Relaxed structures: SiTe2

The amount of In in a sheet of SiTe2 was varied, by putting it in place of one Si atom in cells of 36, 21 and 12 atoms. In each cell the atoms and the in-plane lattice relaxed.

In substituting for Si in a sheet of SiTe2, 8.33% In, relaxed in PBE (Quantum ESPRESSO):
36
Lattice="0 13.2316 0 -11.4589 -6.6158 0 0 0 16.2365" pbc="T T F"
Te -2.078 -1.2 6.418
Te 0 2.4 6.418
Te -9.38 5.416 6.418
Te -7.632 -4.406 6.492
Te -9.534 -1.087 6.494
Te -5.751 -1.098 6.494
Te -7.633 2.184 6.494
Te -3.827 2.21 6.492
Te -5.708 5.518 6.494
Te -1.925 5.529 6.494
Te -3.826 8.8 6.494
Te 0 8.812 6.492
Si -9.537 -3.287 8.118
Si -5.729 -3.308 8.118
Si -7.639 0 8.118
Si -3.844 0 8.118
In 0 0 8.118
Si -9.537 3.287 8.118
Si -5.729 3.308 8.118
Si -1.922 3.329 8.118
Si -7.615 6.616 8.118
Si -3.82 6.616 8.118
Si 0 6.616 8.118
Si -1.922 9.903 8.118
Te -7.633 -2.184 9.742
Te -3.827 -2.21 9.745
Te -9.534 1.087 9.742
Te -5.751 1.098 9.742
Te -7.632 4.406 9.745
Te -3.826 4.431 9.742
Te 0 4.419 9.745
Te -5.708 7.714 9.742
Te -1.925 7.702 9.742
Te -9.38 -5.416 9.818
Te -2.078 1.2 9.818
Te 0 10.832 9.818

In substituting for Si in a sheet of SiTe2, 14.3% In, relaxed in PBE (Quantum ESPRESSO):
21
Lattice="-1.9172 9.9621 0 -7.6688 -6.6414 0 0 0 16.2365" pbc="T T F"
Te -7.664 -4.226 6.422
Te -2.094 -1.203 6.422
Te -7.497 2.109 6.422
Te -5.752 -1.107 6.518
Te -3.799 2.224 6.488
Te -5.761 5.498 6.488
Te -1.944 5.56 6.488
Si -5.718 -3.316 8.129
Si -7.682 -0.031 8.129
Si -3.855 0.027 8.129
In 0 0 8.118
Si -5.731 3.294 8.107
Si -1.904 3.352 8.107
Si -3.868 6.637 8.107
Te -7.642 -2.24 9.749
Te -3.825 -2.177 9.749
Te -5.787 1.096 9.749
Te -3.834 4.428 9.718
Te -2.089 1.212 9.815
Te -7.492 4.524 9.815
Te -1.922 7.547 9.815

In substituting for Si in a sheet of SiTe2, 25% In, relaxed in PBE (Quantum ESPRESSO):
12
Lattice="7.7407 0 0 -3.8704 6.7037 0 0 0 16.2365" pbc="T T F"
Te 0 2.385 6.436
Te -1.805 5.511 6.436
Te 1.805 5.511 6.436
Te 3.87 2.235 6.501
In 0 0 8.118
Si 3.87 0 8.118
Si -1.935 3.352 8.118
Si 1.935 3.352 8.118
Te 0 4.469 9.735
Te 2.065 1.192 9.801
Te 5.676 1.192 9.801
Te 3.87 4.319 9.801
